Monoclinic InWN3 from first principles

This crystal was modelled from YWN3 (C2/m) by replacing Y by La, then replacing La by In.

VASP relaxed the cell in PBEsol, with PBE PAW potentials (N, In_d, W_sv), a 520 eV cutoff, Gaussian smearing of 0.02 eV, at least 30 steps in each loop of a response to a field. That geometry also served for the hybrid HSE06 (VASP). A copy was also relaxed with the machine-learned potential SevenNet-0 and r2SCAN (VASP).

Computing times, on virtual CPUs of a shared Intel Xeon server
Method | k-points | One run
PBEsol (VASP) | 6×4×6 | 2.7 min on 1 CPU
r2SCAN (VASP) | 6×4×6 | 3.4 min on 2 CPUs
SCAN0 (VASP) | 4×2×4 | 8.4 min on 16 CPUs
HSE06 (VASP) | 4×2×4 | 4.6 min on 16 CPUs
SevenNet-0 | n/a | under 1 s on 1 CPU
One run is the wall time to compute the 10-atom cell from scratch, at fixed geometry with those k-points, plus any analysis of its bands, orbitals and charges, which differs between methods.

Spin-orbit coupling is left out of the properties listed below, though the crystal holds W.

Monoclinic, C2/m (No. 12), with a = 13.609 Å, b = 3.314 Å, c = 6.042 Å, β = 99.5°
N 4i (0.0098, 0, 0.743), 4i (0.3297, 0, 0.418), 4i (0.6485, 0, 0.068)
In 4i (0.1643, 0, 0.315)
W 4i (0.4200, 0, 0.214)

In has 6 N at 2.22 to 2.34 Å; W has 4 N at 1.81 to 1.91 Å.

Property | Method and value
Band gap (eV) | PBEsol gives 1.52, HSE06 gives 2.50, r2SCAN gives 1.88
Formation energy (eV/atom) | PBEsol gives −0.171, SevenNet-0 gives −0.147, r2SCAN gives −0.274
Volume per atom (Å³) | PBEsol gives 13.44, SevenNet-0 gives 14.03, r2SCAN gives 13.57
Bulk modulus (GPa) | SevenNet-0 gives 99
Harmonic-mean electron mass (m_e) | PBEsol gives 0.520, r2SCAN gives 0.520

In PBEsol the gap is indirect; the valence edge is mainly N p; the conduction edge is mainly W d. SCAN0 typically makes a semiconductor's gap 0.7 eV too wide. The hybrid SCAN0 in the program VASP disagrees on the band gap, giving 3.41 eV. GAM in the program VASP has no result, as its relaxation didn't settle in 14 steps.

At 0 K, SevenNet-0 finds no imaginary vibration in a supercell of 80 atoms.